Relaxed structures: Fe5WSi4

The outermost plane of Fe on both faces of a (110) film of Fe5WSi4 was replaced by Cr, Co or Os. The film has 40 atoms in its cell. They relaxed, at the in-plane lattice that an earlier step gave it.

A (110) film of Fe5WSi4, about 8 Å thick (on the ordered crystal's own axes), relaxed in PBEsol:
40
Lattice="14.4568 0 0 0 3.8426 0 0 0 18.764" pbc="T T F"
Si 3.027 1.921 6.362
Si 5.845 1.921 6.432
Si 8.612 1.921 6.432
Si 11.43 1.921 6.362
Fe 4.456 0 6.529
Fe 7.228 0 6.539
Fe 10.001 0 6.529
Fe 1.704 0 6.575
Fe 12.753 0 6.575
W 0 1.921 6.617
Si 3.106 0 8.4
Si 5.847 0 8.399
Si 8.61 0 8.399
Si 11.351 0 8.4
Fe 1.764 1.921 8.423
Fe 4.481 1.921 8.437
Fe 7.228 1.921 8.448
Fe 9.976 1.921 8.437
Fe 12.693 1.921 8.423
W 0 0 8.463
Fe 1.764 0 10.341
Fe 4.481 0 10.327
Fe 7.228 0 10.316
Fe 9.976 0 10.327
Fe 12.693 0 10.341
W 0 1.921 10.301
Si 3.106 1.921 10.364
Si 5.847 1.921 10.365
Si 8.61 1.921 10.365
Si 11.351 1.921 10.364
W 0 0 12.147
Fe 1.704 1.921 12.19
Fe 4.456 1.921 12.235
Fe 7.228 1.921 12.225
Fe 10.001 1.921 12.235
Fe 12.753 1.921 12.19
Si 5.845 0 12.332
Si 8.612 0 12.332
Si 3.027 0 12.402
Si 11.43 0 12.402

A (110) film of Fe5WSi4, about 8 Å thick (on the ordered crystal's own axes), with Cr for the outermost Fe, spin-polarized, relaxed in PBEsol (doubtful):
40
Lattice="14.4568 0 0 0 3.8426 0 0 0 19.0422" pbc="T T F"
Si 2.864 1.921 6.363
Si 11.593 1.921 6.363
Cr 4.361 0 6.532
Cr 10.096 0 6.532
W 0 1.921 6.524
Si 5.809 1.921 6.537
Si 8.648 1.921 6.537
Cr 1.542 0 6.616
Cr 7.228 0 6.576
Cr 12.915 0 6.616
Fe 1.736 1.921 8.534
Fe 4.462 1.921 8.547
Fe 7.228 1.921 8.537
Fe 9.995 1.921 8.547
Fe 12.721 1.921 8.534
W 0 0 8.613
Si 3.055 0 8.573
Si 5.828 0 8.574
Si 8.629 0 8.574
Si 11.402 0 8.573
W 0 1.921 10.429
Fe 1.736 0 10.508
Fe 4.462 0 10.495
Fe 7.228 0 10.506
Fe 9.995 0 10.495
Fe 12.721 0 10.508
Si 3.055 1.921 10.469
Si 5.828 1.921 10.468
Si 8.629 1.921 10.468
Si 11.402 1.921 10.469
Cr 1.542 1.921 12.426
Cr 12.915 1.921 12.426
W 0 0 12.518
Si 5.809 0 12.505
Si 8.648 0 12.505
Cr 4.361 1.921 12.51
Cr 7.228 1.921 12.467
Cr 10.096 1.921 12.51
Si 2.864 0 12.679
Si 11.593 0 12.679

A (110) film of Fe5WSi4, about 8 Å thick (on the ordered crystal's own axes), with Co for the outermost Fe, relaxed in PBEsol:
40
Lattice="14.4568 0 0 0 3.8426 0 0 0 19.0422" pbc="T T F"
Si 3.081 1.921 6.511
Si 5.863 1.921 6.519
Si 8.594 1.921 6.519
Si 11.376 1.921 6.511
Co 4.541 0 6.698
Co 7.228 0 6.701
Co 9.915 0 6.698
Co 1.855 0 6.773
Co 12.602 0 6.773
W 0 1.921 6.807
W 0 0 8.561
Si 3.139 0 8.571
Si 5.863 0 8.561
Si 8.594 0 8.561
Si 11.318 0 8.571
Fe 1.783 1.921 8.554
Fe 4.504 1.921 8.558
Fe 7.228 1.921 8.567
Fe 9.952 1.921 8.558
Fe 12.674 1.921 8.554
Fe 1.783 0 10.489
Fe 4.504 0 10.484
Fe 7.228 0 10.475
Fe 9.952 0 10.484
Fe 12.674 0 10.489
W 0 1.921 10.482
Si 3.139 1.921 10.472
Si 5.863 1.921 10.481
Si 8.594 1.921 10.481
Si 11.318 1.921 10.472
W 0 0 12.235
Co 1.855 1.921 12.269
Co 4.541 1.921 12.345
Co 7.228 1.921 12.341
Co 9.915 1.921 12.345
Co 12.602 1.921 12.269
Si 3.081 0 12.531
Si 5.863 0 12.523
Si 8.594 0 12.523
Si 11.376 0 12.531

A (110) film of Fe5WSi4, about 8 Å thick (on the ordered crystal's own axes), with Os for the outermost Fe, relaxed in PBEsol:
40
Lattice="14.4568 0 0 0 3.8426 0 0 0 19.0422" pbc="T T F"
Si 2.965 1.921 6.094
Si 11.492 1.921 6.094
Si 5.798 1.921 6.414
Si 8.659 1.921 6.414
Os 1.63 0 6.552
Os 4.388 0 6.553
Os 7.228 0 6.587
Os 10.069 0 6.553
Os 12.827 0 6.552
W 0 1.921 6.698
Fe 1.768 1.921 8.53
Fe 12.689 1.921 8.53
Si 3.081 0 8.566
Si 5.839 0 8.582
Si 8.618 0 8.582
Si 11.376 0 8.566
Fe 4.48 1.921 8.576
Fe 7.228 1.921 8.569
Fe 9.977 1.921 8.576
W 0 0 8.653
W 0 1.921 10.389
Fe 1.768 0 10.512
Fe 4.48 0 10.466
Fe 7.228 0 10.473
Fe 9.977 0 10.466
Fe 12.689 0 10.512
Si 3.081 1.921 10.476
Si 5.839 1.921 10.46
Si 8.618 1.921 10.46
Si 11.376 1.921 10.476
W 0 0 12.344
Os 1.63 1.921 12.491
Os 4.388 1.921 12.489
Os 7.228 1.921 12.455
Os 10.069 1.921 12.489
Os 12.827 1.921 12.491
Si 5.798 0 12.628
Si 8.659 0 12.628
Si 2.965 0 12.949
Si 11.492 0 12.949
